Relaxed structures: LiCrPBr

Biaxial strain was applied to LiCrPBr in the (0001) plane. Positive strain is tensile. Indices refer to the conventional cell of the ordered crystal (P3m1). The atoms and the rest of the lattice relaxed, so that the only stress is the imposed one.

LiCrPBr (P3m1), +1.5% biaxial strain in the (0001) plane, spin-polarized, relaxed in PBEsol (VASP):
{"group": "P3m1", "cell": {"a": 3.572, "c": 6.41}, "sites": [["Br", "1c", "2/3", "1/3", 0.2377], ["Cr", "1a", 0, 0, 0.9591], ["Li", "1a", 0, 0, 0.5263], ["P", "1b", "1/3", "2/3", 0.7769]]}

LiCrPBr (P3m1), +3% biaxial strain in the (0001) plane, spin-polarized, relaxed in PBEsol (VASP) (doubtful):
{"group": "P3m1", "cell": {"a": 3.625, "c": 6.348}, "sites": [["Br", "1c", "2/3", "1/3", 0.2369], ["Cr", "1a", 0, 0, 0.9592], ["Li", "1a", 0, 0, 0.5259], ["P", "1b", "1/3", "2/3", 0.778]]}

LiCrPBr (P3m1), +4.5% biaxial strain in the (0001) plane, spin-polarized, relaxed in PBEsol (VASP) (doubtful):
{"group": "P3m1", "cell": {"a": 3.678, "c": 6.287}, "sites": [["Br", "1c", "2/3", "1/3", 0.236], ["Cr", "1a", 0, 0, 0.9595], ["Li", "1a", 0, 0, 0.5254], ["P", "1b", "1/3", "2/3", 0.7792]]}

LiCrPBr (P3m1), +4.5% biaxial strain in the (0001) plane, other dimensions held, spin-polarized, relaxed in PBEsol (VASP):
{"group": "P3m1", "cell": {"a": 3.678, "c": 6.475}, "sites": [["Br", "1c", "2/3", "1/3", 0.2299], ["Cr", "1a", 0, 0, 0.9579], ["Li", "1a", 0, 0, 0.5305], ["P", "1b", "1/3", "2/3", 0.7816]]}
